Crystal record: Cs3K2Cl5 (P4/mmm)

Cs3K2Cl5 was derived from Cs3Rb2Cl5 (P4/mmm; itself made from CsCl by substitution) by replacing Rb by K.

How was it computed?
We optimised the atoms and lattice with plane-wave PBE in Quantum ESPRESSO, keeping the symmetry. We then ran the hybrid HSE06@PBE (GPAW) and r2SCAN+D4 (VASP) on the result. For comparison we relaxed it with the machine-learned potential PET-MAD-S 1.6.

Computing times, on virtual CPUs of a shared server
Method | k-points | One run
PBE (Quantum ESPRESSO) | 6×6×1 | 2.8 min on 6 CPUs
r2SCAN+D4 (VASP) | 6×6×1 | not given
HSE06@PBE (GPAW) | 3×3×1 | not given
PET-MAD-S 1.6 | n/a | 1.1 s on 1 CPU
One run is the wall time to compute the 10-atom cell from scratch, at fixed geometry with those k-points, plus any analysis of its bands, orbitals and charges, which differs between methods.

Where are the atoms?
{"space_group": "P4/mmm (No. 123)", "abc_angstrom": [4.056, 4.056, 20.408], "angles": [90, 90, 90], "sites": [["Cl", "2h", 0.5, 0.5, 0.2101], ["Cl", "2h", 0.5, 0.5, 0.3943], ["Cl", "1c", 0.5, 0.5, 0], ["K", "2g", 0, 0, 0.3022], ["Cs", "2g", 0, 0, 0.1045], ["Cs", "1b", 0, 0, 0.5]]}

What does the calculation predict?
Property | Method and value
Band gap (eV) | PBE gives 4.89, HSE06@PBE gives 6.17, r2SCAN+D4 gives 5.65
Formation energy (eV/atom) | PBE gives −1.939, PET-MAD-S 1.6 gives −2.226
Volume per atom (Å³) | PBE gives 33.57, PET-MAD-S 1.6 gives 31.98
Bulk modulus (GPa) | PET-MAD-S 1.6 gives 19

In PBE the gap is nearly direct; the valence edge is mainly Cl p; the conduction edge is mainly Cs s and Cl s. Local-orbital LDA in the program SIESTA disagrees on the volume per atom, giving 28.57 Å³.

What is known of its stability?
At 0 K, PET-MAD-S 1.6 finds no imaginary vibration in a supercell of 40 atoms.